Relaxed structures: Sc2AlN3

Hydrostatic pressure was applied to Sc2AlN3. The atoms and the lattice relaxed at each pressure.

Sc2AlN3 (Immm), relaxed in PBEsol0 (VASP):
{"group": "Immm", "cell": {"a": 3.048, "b": 4.403, "c": 9.132}, "sites": [["Al", "2a", 0, 0, 0], ["N", "2d", 0, 0.5, 0], ["N", "4j", 0, 0.5, 0.3445], ["Sc", "4i", 0, 0, 0.3338]]}

Sc2AlN3 (Immm), at 2.5 GPa, relaxed in PBEsol (VASP):
{"group": "Immm", "cell": {"a": 3.05, "b": 4.401, "c": 9.126}, "sites": [["Al", "2a", 0, 0, 0], ["N", "2d", 0, 0.5, 0], ["N", "4j", 0, 0.5, 0.3443], ["Sc", "4i", 0, 0, 0.3334]]}

Sc2AlN3 (Immm), at 2.5 GPa, relaxed in r2SCAN (VASP):
{"group": "Immm", "cell": {"a": 3.061, "b": 4.427, "c": 9.177}, "sites": [["Al", "2a", 0, 0, 0], ["N", "2d", 0, 0.5, 0], ["N", "4j", 0, 0.5, 0.3455], ["Sc", "4i", 0, 0, 0.3337]]}

Sc2AlN3 (Immm), at 2.5 GPa, relaxed in HSE06 (VASP):
{"group": "Immm", "cell": {"a": 3.056, "b": 4.415, "c": 9.156}, "sites": [["Al", "2a", 0, 0, 0], ["N", "2d", 0, 0.5, 0], ["N", "4j", 0, 0.5, 0.3448], ["Sc", "4i", 0, 0, 0.3339]]}

Sc2AlN3 (Immm), at 5 GPa, relaxed in PBEsol (VASP):
{"group": "Immm", "cell": {"a": 3.04, "b": 4.384, "c": 9.095}, "sites": [["Al", "2a", 0, 0, 0], ["N", "2d", 0, 0.5, 0], ["N", "4j", 0, 0.5, 0.3444], ["Sc", "4i", 0, 0, 0.3333]]}

Sc2AlN3 (Immm), at 5 GPa, relaxed in r2SCAN (VASP):
{"group": "Immm", "cell": {"a": 3.051, "b": 4.41, "c": 9.147}, "sites": [["Al", "2a", 0, 0, 0], ["N", "2d", 0, 0.5, 0], ["N", "4j", 0, 0.5, 0.3455], ["Sc", "4i", 0, 0, 0.3336]]}

Sc2AlN3 (Immm), at 5 GPa, relaxed in HSE06 (VASP):
{"group": "Immm", "cell": {"a": 3.046, "b": 4.398, "c": 9.126}, "sites": [["Al", "2a", 0, 0, 0], ["N", "2d", 0, 0.5, 0], ["N", "4j", 0, 0.5, 0.3448], ["Sc", "4i", 0, 0, 0.3338]]}

Sc2AlN3 (Immm), at 10 GPa, relaxed in PBEsol (VASP):
{"group": "Immm", "cell": {"a": 3.021, "b": 4.352, "c": 9.038}, "sites": [["Al", "2a", 0, 0, 0], ["N", "2d", 0, 0.5, 0], ["N", "4j", 0, 0.5, 0.3445], ["Sc", "4i", 0, 0, 0.3331]]}

Sc2AlN3 (Immm), at 10 GPa, relaxed in r2SCAN (VASP):
{"group": "Immm", "cell": {"a": 3.032, "b": 4.378, "c": 9.091}, "sites": [["Al", "2a", 0, 0, 0], ["N", "2d", 0, 0.5, 0], ["N", "4j", 0, 0.5, 0.3456], ["Sc", "4i", 0, 0, 0.3334]]}

Sc2AlN3 (Immm), at 10 GPa, relaxed in PBEsol0 (VASP):
{"group": "Immm", "cell": {"a": 3.011, "b": 4.34, "c": 9.021}, "sites": [["Al", "2a", 0, 0, 0], ["N", "2d", 0, 0.5, 0], ["N", "4j", 0, 0.5, 0.3447], ["Sc", "4i", 0, 0, 0.3335]]}

Sc2AlN3 (Immm), at 10 GPa, relaxed in HSE06 (VASP):
{"group": "Immm", "cell": {"a": 3.027, "b": 4.367, "c": 9.07}, "sites": [["Al", "2a", 0, 0, 0], ["N", "2d", 0, 0.5, 0], ["N", "4j", 0, 0.5, 0.3449], ["Sc", "4i", 0, 0, 0.3336]]}
